Relaxed structures: YbRu2Si2

Films of YbRu2Si2 with (100) faces were cut to different thicknesses. Each has the bulk's composition, and bare surfaces. The in-plane lattice was held at the bulk's, and all atoms relaxed.

The (100) surface of YbRu2Si2 (I4/mmm), 4.1 Å film, relaxed in r2SCAN:
10
Lattice="9.5367 0 0 0 4.1629 0 0 0 15.0649" pbc="T T F"
Ru 2.378 0 6.547
Ru 7.158 0 6.547
Si 1.322 2.081 6.46
Si 8.215 2.081 6.46
Yb 4.768 2.081 6.708
Yb 0 0 8.356
Ru 2.39 2.081 8.518
Ru 7.147 2.081 8.518
Si 3.446 0 8.605
Si 6.09 0 8.605

The (100) surface of YbRu2Si2 (I4/mmm), 4.1 Å film, relaxed in PBEsol:
10
Lattice="9.5234 0 0 0 4.1302 0 0 0 15.0649" pbc="T T F"
Si 1.307 2.065 6.446
Si 8.216 2.065 6.446
Ru 2.403 0 6.553
Ru 7.121 0 6.553
Yb 4.762 2.065 6.732
Yb 0 0 8.333
Ru 2.359 2.065 8.512
Ru 7.165 2.065 8.512
Si 3.455 0 8.619
Si 6.069 0 8.619

The (100) surface of YbRu2Si2 (I4/mmm), 6.2 Å film, relaxed in r2SCAN:
15
Lattice="9.5367 0 0 0 4.1629 0 0 0 17.1299" pbc="T T F"
Ru 2.376 0 6.548
Ru 7.161 0 6.548
Si 1.267 2.081 6.494
Yb 4.768 2.081 6.544
Si 8.27 2.081 6.494
Yb 0 0 8.565
Si 3.511 0 8.565
Si 6.026 0 8.565
Ru 2.39 2.081 8.565
Ru 7.147 2.081 8.565
Ru 2.376 0 10.582
Ru 7.161 0 10.582
Si 1.267 2.081 10.636
Yb 4.768 2.081 10.586
Si 8.27 2.081 10.636

The (100) surface of YbRu2Si2 (I4/mmm), 6.2 Å film, relaxed in PBEsol:
15
Lattice="9.5234 0 0 0 4.1302 0 0 0 17.1299" pbc="T T F"
Si 1.259 2.065 6.501
Si 8.265 2.065 6.501
Ru 2.387 0 6.558
Ru 7.137 0 6.558
Yb 4.762 2.065 6.562
Yb 0 0 8.565
Si 3.528 0 8.565
Si 5.996 0 8.565
Ru 2.383 2.065 8.565
Ru 7.14 2.065 8.565
Ru 2.387 0 10.572
Ru 7.137 0 10.572
Si 1.259 2.065 10.629
Yb 4.762 2.065 10.568
Si 8.265 2.065 10.629

The (100) surface of YbRu2Si2 (I4/mmm), 8.3 Å film, relaxed in r2SCAN:
20
Lattice="9.5367 0 0 0 4.1629 0 0 0 19.1948" pbc="T T F"
Ru 2.385 0 6.53
Ru 7.151 0 6.53
Si 1.292 2.081 6.479
Yb 4.768 2.081 6.55
Si 8.245 2.081 6.479
Yb 0 0 8.491
Si 3.511 0 8.565
Si 6.026 0 8.565
Ru 2.389 2.081 8.565
Ru 7.148 2.081 8.565
Ru 2.38 0 10.63
Ru 7.157 0 10.63
Si 1.258 2.081 10.629
Si 8.279 2.081 10.629
Yb 4.768 2.081 10.704
Yb 0 0 12.645
Si 3.476 0 12.715
Si 6.06 0 12.715
Ru 2.383 2.081 12.665
Ru 7.154 2.081 12.665

The (100) surface of YbRu2Si2 (I4/mmm), 8.3 Å film, relaxed in PBEsol:
20
Lattice="9.5234 0 0 0 4.1302 0 0 0 19.1948" pbc="T T F"
Ru 2.404 0 6.548
Ru 7.12 0 6.548
Si 1.284 2.065 6.495
Si 8.24 2.065 6.495
Yb 4.762 2.065 6.58
Yb 0 0 8.492
Si 3.526 0 8.582
Si 5.998 0 8.582
Ru 2.389 2.065 8.573
Ru 7.135 2.065 8.573
Ru 2.373 0 10.622
Ru 7.15 0 10.622
Si 1.236 2.065 10.613
Si 8.288 2.065 10.613
Yb 4.762 2.065 10.703
Yb 0 0 12.614
Ru 2.358 2.065 12.647
Ru 7.166 2.065 12.647
Si 3.478 0 12.699
Si 6.046 0 12.699
